Relaxed structures: MgO

In MgO, one O atom in 16 was replaced by N, F or Cl. All runs used one cell of 32 atoms, in which the atoms and the lattice relaxed.

Cl substituting for O in MgO (Fm-3m), 1 in 16, spin-polarized, relaxed in PBEsol (VASP):
{"group": "Im-3m", "cell": {"a": 8.634}, "sites": [["Cl", "2a", 0, 0, 0], ["Mg", "8c", 0.25, 0.25, 0.25], ["Mg", "12d", 0, 0.25, 0.5], ["Mg", "12e", 0, 0, 0.2732], ["O", "6b", 0, 0, 0.5], ["O", "24h", 0, 0.2502, 0.2502]]}
